Crystal record: Hf3BN (R3m)

This crystal was derived from Hf3CN (R3m; itself made from Hf3N2 by substitution) by replacing C by B.

Structure relaxed by r2SCAN in our DFT code. Relaxed separately: PBEsol (our DFT code).

Computing times, on virtual CPUs of a shared AMD EPYC server
Method | k-points | One run
r2SCAN (our DFT code) | 12×12×12 | 2.4 min on 1 CPU
PBEsol (our DFT code) | 12×12×12 | 81 s on 1 CPU
r2SCAN+D3(BJ)-ATM (our DFT code) | 12×12×12 | 91 s on 1 CPU
OFR2 (VASP) | 12×12×12 | not given
HSE06 (our DFT code) | 10×10×10 | 95 s on 8 CPUs
HISS (our DFT code) | 10×10×10 | 2.5 min on 8 CPUs
One run is the wall time to compute the 5-atom cell from scratch, at fixed geometry with those k-points, plus any analysis of its bands, orbitals and charges, which differs between methods.

The plasma energy is the unscreened one, from the bands' slopes on the Fermi surface, which was sampled on a fine grid of its own, and not on the k-mesh. It is not the plasmon's energy, which is shifted by transitions between bands. Among metals that have been measured, Drude fits to optical data mostly come within 10% of such values for simple and noble metals. They are up to about 40% lower for transition metals and their compounds, and lower still for strongly correlated ones. The mean over directions is a root mean square. Spin-orbit coupling can matter with Hf: in tests on metals with 5d elements, it lowered the plasma energy by 5% typically and 17% at most. The resistivity is only the part that phonons cause in a perfect, ordered crystal, by the Boltzmann equation with harmonic phonons and no thermal expansion. In tests, half of 74 compounds measured 1.1 to 2 times r2SCAN's value, or 1.2 to 2.1 times PBEsol's, in part from their defects. A quarter measured more, carbides often several times as much, and a few about a third less than was computed. Spin-orbit coupling is left out, and can matter with Hf: in tests with Ta, W, Re, Ir and Pt, leaving it out put the resistivity 4 to 36% low. The mean over directions is the inverse of the mean conductivity, and is near a polycrystal's value.

The crystal is trigonal (R3m). Its primitive cell in extended XYZ format, in Å:
5
Lattice="-3.309 0 0 1.6545 -2.8656 0 1.6545 0.9552 7.9635" pbc="T T T"
B 1.654 -0.955 6.603
N -1.654 -0.955 1.397
Hf 0 -1.91 2.575
Hf 0 0 5.323
Hf 0 0 0.03

At 0 K, r2SCAN finds no imaginary vibration in a supercell of 625 atoms.

Formation energy (eV/atom): r2SCAN gives −0.995, PBEsol gives −0.957
Volume per atom (Å³): r2SCAN gives 15.10, PBEsol gives 14.75
Resistivity from phonons at 300 K (mean over directions), in μΩ cm: r2SCAN gives 52.9, PBEsol gives 41.7
Drude plasma energy (mean over directions), in eV: r2SCAN gives 3.43, PBEsol gives 3.16

It has no band gap in r2SCAN, and the states at the Fermi level are mainly Hf d. It has none in HSE06 or HISS either.